Relaxed structures: PtSnMoS6

Sheets with different numbers of (0001) layers were taken from layered PtSnMoS6, stacked as in the bulk. Each sheet stands free in vacuum, and its atoms and in-plane lattice relaxed.

PtSnMoS6 (P312), relaxed in rVV10:
{"group": "P312", "cell": {"a": 6.389, "c": 5.489}, "sites": [["Mo", "1a", 0, 0, 0], ["Pt", "1e", "2/3", "1/3", 0], ["S", "6l", 0.3339, 0.0324, 0.2453], ["Sn", "1c", "1/3", "2/3", 0]]}

A sheet of PtSnMoS6 (P312), 1 layer, unstable to distortion according to a learned potential, relaxed in r2SCAN+rVV10:
9
Lattice="6.2354 0 0 -3.1177 5.4 0 0 0 15.692" pbc="T T F"
S 2.254 0.019 6.508
S 5.092 1.943 6.508
S 2.007 3.438 6.508
Sn 0 0 7.846
Pt 3.118 1.8 7.846
Mo 0 3.6 7.846
S 3.981 0.019 9.184
S 1.144 1.943 9.184
S 4.228 3.438 9.184

A sheet of PtSnMoS6 (P312), 1 layer, unstable to distortion according to a learned potential, relaxed in rVV10:
9
Lattice="6.3632 0 0 -3.1816 5.5107 0 0 0 15.692" pbc="T T F"
S 2.336 0.008 6.489
S 5.188 2.019 6.489
S 2.02 3.484 6.489
Sn 0 0 7.846
Pt 3.182 1.837 7.846
Mo 0 3.674 7.846
S 4.027 0.008 9.203
S 1.175 2.019 9.203
S 4.343 3.484 9.203

A sheet of PtSnMoS6 (P312), 2 layers, relaxed in r2SCAN+rVV10:
18
Lattice="6.238 0 0 -3.119 5.4022 0 0 0 21.1851" pbc="T T F"
S 2.321 0.001 6.486
S 5.077 2.009 6.486
S 1.959 3.392 6.486
Sn 0 0 7.598
Pt 3.119 1.801 7.847
Mo 0 3.602 8.019
S 4.052 0.023 9.15
S 1.113 1.881 9.15
S 4.191 3.498 9.15
S 2.186 0.023 12.035
S 5.125 1.881 12.035
S 2.046 3.498 12.035
Mo 0 3.602 13.166
Pt 3.119 1.801 13.338
Sn 0 0 13.587
S 3.917 0.001 14.699
S 1.161 2.009 14.699
S 4.279 3.392 14.699

A sheet of PtSnMoS6 (P312), 2 layers, relaxed in rVV10:
18
Lattice="6.3632 0 0 -3.1816 5.5107 0 0 0 21.1851" pbc="T T F"
S -1.196 2.092 6.485
S 1.968 3.429 6.485
S -0.772 5.501 6.485
Sn 0 0 7.565
Pt 3.182 1.837 7.873
Mo 0 3.674 8.049
S 4.106 0.009 9.192
S 1.137 1.95 9.192
S 4.302 3.551 9.192
S 2.257 0.009 11.993
S 5.226 1.95 11.993
S 2.061 3.551 11.993
Mo 0 3.674 13.137
Pt 3.182 1.837 13.312
Sn 0 0 13.62
S 1.196 2.092 14.7
S -1.968 3.429 14.7
S 0.772 5.501 14.7

A sheet of PtSnMoS6 (P312), 3 layers, relaxed in r2SCAN+rVV10:
27
Lattice="6.2432 0 0 -3.1216 5.4068 0 0 0 26.6782" pbc="T T F"
S 2.328 0.002 6.46
S 5.077 2.015 6.46
S 1.96 3.39 6.46
Sn 0 0 7.556
Pt 3.122 1.802 7.825
Mo 0 3.605 7.999
S 4.062 0.02 9.12
S 1.108 1.879 9.12
S 4.195 3.508 9.12
S 2.254 0.016 12.006
S 5.102 1.943 12.006
S 2.009 3.447 12.006
Sn 0 0 13.339
Pt 3.122 1.802 13.339
Mo 0 3.605 13.339
S 3.99 0.016 14.672
S 1.141 1.943 14.672
S 4.234 3.447 14.672
S 2.181 0.02 17.559
S 5.135 1.879 17.559
S 2.049 3.508 17.559
Mo 0 3.605 18.679
Pt 3.122 1.802 18.853
Sn 0 0 19.122
S 3.916 0.002 20.218
S 1.166 2.015 20.218
S 4.283 3.39 20.218

A sheet of PtSnMoS6 (P312), 3 layers, relaxed in rVV10:
27
Lattice="6.3713 0 0 -3.1856 5.5177 0 0 0 26.6782" pbc="T T F"
S -1.203 2.099 6.495
S 1.97 3.426 6.495
S -0.766 5.51 6.495
Sn 0 0 7.555
Pt 3.186 1.839 7.888
Mo 0 3.678 8.062
S 4.117 0.004 9.197
S 1.131 1.95 9.197
S 4.309 3.563 9.197
S 2.33 0.005 11.987
S 5.202 2.015 11.987
S 2.025 3.497 11.987
Sn 0 0 13.339
Pt 3.186 1.839 13.339
Mo 0 3.678 13.339
S 4.041 0.005 14.691
S 1.17 2.015 14.691
S 4.346 3.497 14.691
S 2.254 0.004 17.482
S 5.24 1.95 17.482
S 2.062 3.563 17.482
Mo 0 3.678 18.616
Pt 3.186 1.839 18.79
Sn 0 0 19.123
S 1.203 2.099 20.183
S -1.97 3.426 20.183
S 0.766 5.51 20.183
